Computed properties of ScInGe (Cmcm)

This crystal was built from ScAlGe (Cmcm) by replacing Al by Si, then replacing Si by In.

How was it computed?
We optimised the atoms and lattice with plane-wave PBEsol in our DFT code, keeping the symmetry. For comparison we relaxed it with the hybrid HSE06 (our DFT code) and the machine-learned potential PET-OMat-S.

Computing times, on virtual CPUs of a shared AMD EPYC server
Method | k-points | One run
PBEsol (our DFT code) | 12×12×7 | 45 s on 1 CPU
r2SCAN (our DFT code) | 12×12×7 | 54 s on 1 CPU
HSE06 (our DFT code) | 10×10×6 | 49 s on 8 CPUs
PET-OMat-S | n/a | under 1 s on 1 CPU
One run is the wall time to compute the 6-atom cell from scratch, at fixed geometry with those k-points, plus any analysis of its bands, orbitals and charges, which differs between methods.

HSE06 tends to make a metal's bands too wide and its moments too large, so a GGA is often nearer to measurement. The density of states is a broadened average over interpolated bands, and can be 20% or more from the value at the Fermi level itself.

Where are the atoms?
The crystal is orthorhombic (Cmcm). Its primitive cell in POSCAR format:
ScInGe
1.0
2.0926 -5.0711 0
2.0926 5.0711 0
0 0 5.7087
In Sc Ge
2 2 2
Direct
0 0 0
0 0 0.5
0.6785 0.3215 0.25
0.3215 0.6785 0.75
0.3576 0.6424 0.25
0.6424 0.3576 0.75

What does the calculation predict?
Property | Method and value
Formation energy (eV/atom) | PBEsol gives −0.464, HSE06 gives −0.454, PET-OMat-S gives −0.396
Volume per atom (Å³) | PBEsol gives 20.19, HSE06 gives 20.86, PET-OMat-S gives 21.06
Bulk modulus (GPa) | PBEsol gives 77, HSE06 gives 75, PET-OMat-S gives 70
Density of states at E_F (states/eV per atom) | PBEsol gives 0.41, HSE06 gives 0.27
Shear modulus (GPa) | PBEsol gives 32, HSE06 gives 35, PET-OMat-S gives 32
Debye temperature from elasticity (K) | PBEsol gives 275, HSE06 gives 286, PET-OMat-S gives 276

It has no band gap in PBEsol, and the states at the Fermi level are mainly Sc d and Ge p. It has none in HSE06 either. MS0 in the program VASP has no result, as its relaxation didn't settle in 14 steps.

What is known of its stability?
At 0 K, PBEsol finds no imaginary vibration at the zone centre.